Relaxed structures: Ge4S7Se

In Ge4S7Se, every Ge atom was replaced by Ti or Hf. Each began in the structure of Ge4S7Se, and the atoms and the lattice relaxed within its symmetry.

Ti4S7Se (R3m), relaxed in PBE:
{"group": "R3m", "cell": {"a": 7.021, "c": 17.0}, "sites": [["S", "3a", 0, 0, 0.624], ["S", "9b", 0.0071, 0.5035, 0.1285], ["S", "9b", 0.1725, 0.3451, 0.9587], ["Se", "3a", 0, 0, 0.1187], ["Ti", "3a", 0, 0, 0.3702], ["Ti", "9b", 0.171, 0.342, 0.2086]]}

Ti4S7Se (R3m), held on the lattice of Ge4S7Se, relaxed in PBE:
{"group": "R3m", "cell": {"a": 7.081, "c": 17.115}, "sites": [["S", "3a", 0, 0, 0.6231], ["S", "9b", 0.0097, 0.5048, 0.1292], ["S", "9b", 0.1741, 0.3482, 0.9586], ["Se", "3a", 0, 0, 0.1199], ["Ti", "3a", 0, 0, 0.3689], ["Ti", "9b", 0.1715, 0.3431, 0.2083]]}
